Co3B (I-42m)

This crystal was derived from Fe3B (I-4) by replacing Fe by Co.

We optimised the atoms and lattice with plane-wave PBEsol, keeping the symmetry. We then ran the hybrid HSE06 on the result. For comparison we relaxed it with the machine-learned potential MACE-MPA-0 and r2SCAN.

Computing times, on virtual CPUs of a shared AMD EPYC server
Method | k-points | One run
PBEsol | 8×8×8 | 2.2 min on 2 CPUs
r2SCAN | 8×8×8 | 2 min on 2 CPUs
HSE06 | 8×8×8 | 4.3 min on 16 CPUs
MACE-MPA-0 | n/a | under 1 s on 1 CPU
One run is the wall time to compute the 16-atom cell from scratch, at fixed geometry with those k-points, plus any analysis of its bands, orbitals and charges, which differs between methods.

HSE06 tends to make a metal's bands too wide and its moments too large, so a GGA is often nearer to measurement. The density of states is a broadened average over interpolated bands, and can be 20% or more from the value at the Fermi level itself. The spins were started parallel, and another order may lie lower.

data_Co3B
_symmetry_space_group_name_H-M 'I-42m'
_symmetry_Int_Tables_number 121
_cell_length_a 8.266
_cell_length_b 8.266
_cell_length_c 4.176
_cell_angle_alpha 90
_cell_angle_beta 90
_cell_angle_gamma 90
loop_
_atom_site_label
_atom_site_fract_x
_atom_site_fract_y
_atom_site_fract_z
B1 0.2094 0.5 0
Co1 0 0.3559 0
Co2 0.0964 0.0964 0.2347
Co3 0.2984 0.2984 0.2224

Property | Method and value
Formation energy (eV/atom) | PBEsol gives −0.206, MACE-MPA-0 gives −0.160
Spin moment per atom (μB) | PBEsol gives 0.81, HSE06 gives 1.24, r2SCAN gives 1.10
Volume per atom (Å³) | PBEsol gives 8.92, MACE-MPA-0 gives 9.32
Bulk modulus (GPa) | MACE-MPA-0 gives 245
Density of states within 0.4 eV of E_F (states/eV per atom) | PBEsol gives 1.08, HSE06 gives 0.17, r2SCAN gives 0.74

It has no band gap in PBEsol, and the states at the Fermi level are mainly Co d. It has none in HSE06 either.

At 0 K, MACE-MPA-0 finds it unstable, with imaginary vibration at the zone centre (down to 78i cm⁻¹).